Crystal record: Sn6S2SeTe3 (Pmmm)

This crystal was built from Pb6S2SeTe3 (Pmmm; itself made from Pb2STe by substitution) by replacing Pb by Sn.

The DFT code relaxed the cell in r2SCAN, with the DFT code's soft PAW datasets, plane waves to 500 eV, Gaussian smearing of 0.1 eV. A copy was also relaxed with PBEsol and the machine-learned potential PET-OMAD-S.

Computing times, on virtual CPUs of a shared Intel Xeon server
Method | k-points | One run
r2SCAN | 7×5×3 | 1.9 min on 4 CPUs
PBEsol | 7×5×3 | 3.6 min on 1 CPU
PET-OMAD-S | n/a | under 1 s on 1 CPU
One run is the wall time to compute the 12-atom cell from scratch, at fixed geometry with those k-points, plus any analysis of its bands, orbitals and charges, which differs between methods.

A machine-learned potential finds that this structure, once disturbed, distorts and gains at least 33 meV per atom. The formation energy's elemental references include the S8 molecule. The density of states is a broadened average over interpolated bands, and can be 20% or more from the value at the Fermi level itself.

The crystal is orthorhombic (Pmmm). Its primitive cell in JSON:
{"lattice_angstrom": [[-4.3482, 0.0, 0.0], [0.0, -6.1592, 0.0], [0.0, 0.0, 13.0564]], "species": ["S", "S", "Se", "Te", "Te", "Te", "Sn", "Sn", "Sn", "Sn", "Sn", "Sn"], "fractional": [[0.0, 0.5, 0.6641], [0.0, 0.5, 0.3359], [0.0, 0.5, 0.0], [0.5, 0.0, 0.5], [0.5, 0.0, 0.1671], [0.5, 0.0, 0.8329], [0.0, 0.0, 0.6664], [0.5, 0.5, 0.5], [0.0, 0.0, 0.3336], [0.5, 0.5, 0.1741], [0.0, 0.0, 0.0], [0.5, 0.5, 0.8259]]}

Formation energy (eV/atom): r2SCAN gives −0.264, PBEsol gives −0.304, PET-OMAD-S gives −0.308
Volume per atom (Å³): r2SCAN gives 29.14, PBEsol gives 28.10, PET-OMAD-S gives 28.09
Density of states within 0.4 eV of E_F (states/eV per atom): r2SCAN gives 0.10, PBEsol gives 0.15

It has no band gap in r2SCAN, and the states at the Fermi level are mainly Sn p and Te p.

At 0 K, PET-OMAD-S finds it unstable, with imaginary vibration at the zone centre (down to 102i cm⁻¹).